Relaxed structures: ScInGa2O6

In ScInGa2O6, one O atom in 18 (next to 3 Ga) was replaced by N or S. All runs used one cell of 30 atoms, in which the atoms and the lattice relaxed.

ScInGa2O6 (Cm), relaxed in HSE06:
{"group": "Cm", "cell": {"a": 12.737, "b": 3.195, "c": 6.062, "beta": 103.62}, "sites": [["Ga", "2a", 0.3412, 0, 0.6911], ["Ga", "2a", 0.4068, 0.5, 0.2039], ["In", "2a", 0.0874, 0, 0.7948], ["O", "2a", 0.1668, 0, 0.1205], ["O", "2a", 0.184, 0, 0.5701], ["O", "2a", 0.3318, 0.5, 0.4367], ["O", "2a", 0.3405, 0.5, 0.8909], ["O", "2a", 0.4887, 0, 0.2447], ["O", "2a", 0.4914, 0, 0.7262], ["Sc", "2a", 0.1616, 0.5, 0.3211]]}

ScInGa2O6 (Cm), relaxed in PBEsol:
{"group": "Cm", "cell": {"a": 12.644, "b": 3.191, "c": 6.04, "beta": 102.2}, "sites": [["Ga", "2a", 0.0944, 0, 0.8001], ["Ga", "2a", 0.1591, 0.5, 0.3129], ["In", "2a", 0.4135, 0.5, 0.19], ["O", "2a", 0.0078, 0.5, 0.2909], ["O", "2a", 0.0113, 0.5, 0.7683], ["O", "2a", 0.1594, 0, 0.1113], ["O", "2a", 0.1686, 0, 0.5617], ["O", "2a", 0.3168, 0.5, 0.4246], ["O", "2a", 0.3291, 0.5, 0.8704], ["Sc", "2a", 0.34, 0, 0.6698]]}

ScInGa2O6 (Cm), relaxed in r2SCAN:
{"group": "Cm", "cell": {"a": 12.703, "b": 3.194, "c": 6.063, "beta": 103.23}, "sites": [["Ga", "2a", 0.3408, 0, 0.69], ["Ga", "2a", 0.4059, 0.5, 0.2026], ["In", "2a", 0.0876, 0, 0.7991], ["O", "2a", 0.1695, 0, 0.1227], ["O", "2a", 0.1838, 0, 0.571], ["O", "2a", 0.3322, 0.5, 0.4383], ["O", "2a", 0.3396, 0.5, 0.8906], ["O", "2a", 0.4883, 0, 0.2404], ["O", "2a", 0.4911, 0, 0.7222], ["Sc", "2a", 0.1612, 0.5, 0.3231]]}

ScInGa2O6 (Cm), relaxed in r2SCAN+D3(BJ)-ATM:
{"group": "Cm", "cell": {"a": 12.661, "b": 3.187, "c": 6.051, "beta": 103.15}, "sites": [["Ga", "2a", 0.0945, 0, 0.7981], ["Ga", "2a", 0.1593, 0.5, 0.3108], ["In", "2a", 0.4121, 0.5, 0.1997], ["O", "2a", 0.0087, 0.5, 0.2775], ["O", "2a", 0.0117, 0.5, 0.7606], ["O", "2a", 0.1611, 0, 0.1097], ["O", "2a", 0.1676, 0, 0.5608], ["O", "2a", 0.3165, 0.5, 0.4295], ["O", "2a", 0.3294, 0.5, 0.8767], ["Sc", "2a", 0.339, 0, 0.6766]]}

N substituting for O (next to 3 Ga) in ScInGa2O6 (Cm), 1 in 18, spin-polarized, relaxed in HSE06:
30
Lattice="-1.4326 3.1257 5.8611 -4.9601 1.6509 -5.9177 -6.4324 -4.8282 0.0574" pbc="T T T"
O -5.246 0.056 -4.296
Ga -9.756 -1.472 -4.134
O -7.95 -1.613 -3.338
O -10.028 -0.047 -2.621
O -3.611 1.5 -2.504
Sc -8.031 -0.011 -1.878
Sc -8.066 -3.213 -1.832
O -5.944 -0.033 -1.461
O -5.91 3.153 -1.54
Ga -11.35 -0.065 -1.28
Ga -4.955 -1.626 -1.218
Ga -4.938 1.557 -1.205
O -8.389 -1.587 -0.665
O -1.903 0.022 -0.672
O -8.371 1.591 -0.699
O -4.514 -1.574 0.618
N -10.974 -0.042 0.641
O -4.537 1.569 0.635
In -7.803 1.571 1.223
In -7.831 -1.638 1.258
In -1.425 0.007 1.268
O -6.676 -3.232 1.612
O -6.684 -0.038 1.597
Ga -4.816 0.014 1.803
Ga -4.809 3.178 1.835
O -9.382 -1.705 2.58
O -2.997 -0.062 2.555
O -5.06 1.521 3.305
Sc -3.055 1.542 4.022
O -7.366 -0.097 4.4

N substituting for O (next to 3 Ga) in ScInGa2O6 (Cm), 1 in 18, spin-polarized, relaxed in PBEsol:
30
Lattice="-1.3877 3.183 5.8841 -4.9921 1.604 -5.9457 -6.3859 -4.795 -0.0451" pbc="T T T"
O -5.266 0.023 -4.28
Ga -9.744 -1.554 -4.173
O -7.91 -1.594 -3.425
O -9.999 -0.014 -2.713
O -3.615 1.579 -2.57
Sc -8.009 -3.193 -1.965
Sc -7.986 -0.003 -1.97
O -5.933 -0.002 -1.462
O -5.93 3.178 -1.503
Ga -11.298 -0.012 -1.348
Ga -4.924 -1.598 -1.25
Ga -4.916 1.591 -1.231
O -8.387 -1.584 -0.782
O -8.39 1.586 -0.786
O -1.975 0.004 -0.734
O -4.479 -1.574 0.586
N -10.9 -0.011 0.554
O -4.501 1.577 0.611
In -7.755 -1.612 1.122
In -7.741 1.595 1.115
In -1.41 0.002 1.184
O -6.641 -3.214 1.59
O -6.653 -0.011 1.609
Ga -4.776 -0.004 1.778
Ga -4.766 3.172 1.809
O -9.299 -1.62 2.474
O -2.953 -0.007 2.522
O -5.013 1.599 3.267
Sc -3.004 1.588 3.981
O -7.314 -0.007 4.393

N substituting for O (next to 3 Ga) in ScInGa2O6 (Cm), 1 in 18, spin-polarized, relaxed in r2SCAN:
30
Lattice="-1.4288 3.1408 5.869 -4.96 1.6352 -5.9163 -6.4221 -4.8192 0.0386" pbc="T T T"
O -5.231 0.046 -4.307
Ga -9.74 -1.5 -4.136
O -7.94 -1.611 -3.339
O -10.024 -0.036 -2.64
O -3.615 1.521 -2.528
Sc -8.023 -0.01 -1.877
Sc -8.055 -3.207 -1.845
O -5.938 -0.026 -1.458
O -5.91 3.156 -1.529
Ga -11.329 -0.054 -1.284
Ga -4.939 -1.62 -1.221
Ga -4.923 1.563 -1.206
O -8.415 -1.587 -0.673
O -1.942 0.018 -0.674
O -8.4 1.587 -0.698
O -4.492 -1.576 0.612
N -10.942 -0.039 0.626
O -4.512 1.567 0.633
In -7.819 -1.634 1.246
In -7.793 1.577 1.221
In -1.43 0.008 1.264
O -6.655 -3.229 1.595
O -6.666 -0.034 1.588
Ga -4.804 0.005 1.803
Ga -4.794 3.175 1.834
O -9.368 -1.686 2.576
O -2.994 -0.049 2.562
O -5.059 1.545 3.294
Sc -3.052 1.554 4.03
O -7.358 -0.072 4.399

N substituting for O (next to 3 Ga) in ScInGa2O6 (Cm), 1 in 18, spin-polarized, relaxed in r2SCAN+D3(BJ)-ATM:
30
Lattice="-1.4159 3.1487 5.8669 -4.9555 1.6216 -5.9145 -6.3973 -4.8039 0.0158" pbc="T T T"
O -5.222 0.038 -4.305
Ga -9.717 -1.517 -4.132
O -7.911 -1.604 -3.353
O -9.997 -0.031 -2.656
O -3.61 1.539 -2.541
Sc -8.024 -3.198 -1.871
Sc -7.996 -0.009 -1.895
O -5.919 -0.019 -1.457
O -5.9 3.156 -1.518
Ga -11.292 -0.043 -1.296
Ga -4.92 -1.611 -1.224
Ga -4.905 1.569 -1.208
O -8.398 -1.584 -0.696
O -1.957 0.014 -0.684
O -8.39 1.582 -0.713
O -4.472 -1.574 0.606
N -10.898 -0.033 0.608
O -4.492 1.565 0.627
In -7.787 -1.624 1.214
In -1.424 0.007 1.244
In -7.764 1.58 1.195
O -6.631 -3.218 1.579
O -6.644 -0.027 1.586
Ga -4.783 -0.001 1.792
Ga -4.774 3.164 1.828
O -9.327 -1.664 2.549
O -2.977 -0.036 2.552
O -5.039 1.562 3.282
Sc -3.036 1.562 4.016
O -7.327 -0.052 4.393

S substituting for O (next to 3 Ga) in ScInGa2O6 (Cm), 1 in 18, relaxed in HSE06:
30
Lattice="-1.4783 3.1746 6.0474 -4.8043 1.6803 -6.0344 -6.3138 -4.8944 0.128" pbc="T T T"
O -5.19 -0.003 -4.341
Ga -9.583 -1.283 -4.143
O -7.799 -1.557 -3.281
O -9.829 0.044 -2.698
O -3.557 1.395 -2.447
Sc -7.891 -3.276 -1.791
Sc -7.82 0.008 -1.849
O -5.713 3.18 -1.573
Ga -11.166 -0.044 -1.401
O -5.794 -0.029 -1.396
Ga -4.858 -1.639 -1.181
Ga -4.822 1.571 -1.09
O -8.173 -1.633 -0.681
O -1.756 0.008 -0.657
O -8.119 1.639 -0.683
O -4.408 -1.544 0.654
S -10.412 -0.056 0.739
O -4.478 1.579 0.766
In -7.92 -1.616 1.307
In -1.388 0.021 1.328
In -7.834 1.562 1.308
O -6.639 -3.175 1.694
O -6.665 -0.05 1.673
Ga -4.778 0.013 1.869
Ga -4.872 3.075 2.231
O -2.963 -0.04 2.656
O -2.924 3.115 2.732
O -5.037 1.555 3.492
Sc -2.986 1.557 4.193
O -7.256 -0.075 4.556

S substituting for O (next to 3 Ga) in ScInGa2O6 (Cm), 1 in 18, relaxed in PBEsol:
30
Lattice="-1.4826 3.1773 6.0522 -4.7888 1.6685 -6.0251 -6.3002 -4.8819 0.1271" pbc="T T T"
O -5.176 -0.016 -4.359
Ga -9.558 -1.307 -4.118
O -7.777 -1.567 -3.253
O -9.801 0.054 -2.695
O -3.555 1.425 -2.481
Sc -7.874 -3.263 -1.788
Sc -7.786 0.011 -1.836
O -5.708 3.176 -1.55
Ga -11.135 -0.038 -1.391
O -5.773 -0.026 -1.382
Ga -4.826 -1.639 -1.167
Ga -4.789 1.573 -1.082
O -8.19 -1.624 -0.686
O -1.798 0.011 -0.667
O -8.142 1.631 -0.684
O -4.363 -1.546 0.668
S -10.374 -0.059 0.75
O -4.43 1.582 0.777
In -7.921 -1.614 1.308
In -1.408 0.02 1.322
In -7.843 1.554 1.312
O -6.629 -3.169 1.698
O -6.651 -0.05 1.672
Ga -4.769 0.012 1.895
Ga -4.86 3.076 2.22
O -2.951 -0.036 2.685
O -2.918 3.119 2.756
O -5.03 1.548 3.483
Sc -2.981 1.564 4.207
O -7.257 -0.061 4.573

S substituting for O (next to 3 Ga) in ScInGa2O6 (Cm), 1 in 18, relaxed in r2SCAN:
30
Lattice="-1.4882 3.1787 6.0637 -4.7819 1.6733 -6.0326 -6.3023 -4.8927 0.1371" pbc="T T T"
O -5.168 -0.012 -4.352
Ga -9.556 -1.296 -4.121
O -7.779 -1.564 -3.26
O -9.807 0.047 -2.688
O -3.555 1.408 -2.466
Sc -7.872 -3.272 -1.78
Sc -7.791 0.008 -1.831
O -5.694 3.176 -1.558
Ga -11.135 -0.044 -1.384
O -5.768 -0.03 -1.381
Ga -4.829 -1.642 -1.167
Ga -4.793 1.57 -1.079
O -8.175 -1.633 -0.67
O -1.778 0.01 -0.654
O -8.124 1.635 -0.667
O -4.379 -1.549 0.67
S -10.391 -0.058 0.758
O -4.446 1.577 0.779
In -7.925 -1.617 1.323
In -1.401 0.023 1.337
In -7.837 1.559 1.329
O -6.628 -3.171 1.705
O -6.651 -0.053 1.675
Ga -4.772 0.01 1.891
Ga -4.864 3.076 2.241
O -2.963 -0.039 2.681
O -2.925 3.116 2.756
O -5.04 1.554 3.5
Sc -2.987 1.562 4.218
O -7.249 -0.068 4.579

S substituting for O (next to 3 Ga) in ScInGa2O6 (Cm), 1 in 18, relaxed in r2SCAN+D3(BJ)-ATM:
30
Lattice="-1.4863 3.1748 6.0562 -4.7627 1.6684 -6.0203 -6.2805 -4.8827 0.1383" pbc="T T T"
O -5.148 -0.018 -4.35
Ga -9.521 -1.297 -4.107
O -7.749 -1.564 -3.246
O -9.773 0.051 -2.682
O -3.546 1.412 -2.471
Sc -7.844 -3.265 -1.774
Sc -7.761 0.009 -1.824
O -5.672 3.171 -1.549
Ga -11.094 -0.042 -1.376
O -5.743 -0.029 -1.371
Ga -4.805 -1.639 -1.159
Ga -4.768 1.569 -1.072
O -8.16 -1.629 -0.668
O -1.785 0.01 -0.653
O -8.108 1.631 -0.664
O -4.353 -1.547 0.674
S -10.356 -0.058 0.764
O -4.418 1.576 0.782
In -7.906 -1.614 1.322
In -1.398 0.022 1.334
In -7.818 1.553 1.329
O -6.608 -3.163 1.701
O -6.629 -0.054 1.669
Ga -4.755 0.011 1.896
Ga -4.848 3.071 2.238
O -2.948 -0.038 2.684
O -2.914 3.113 2.76
O -5.026 1.549 3.493
Sc -2.978 1.56 4.214
O -7.227 -0.063 4.579
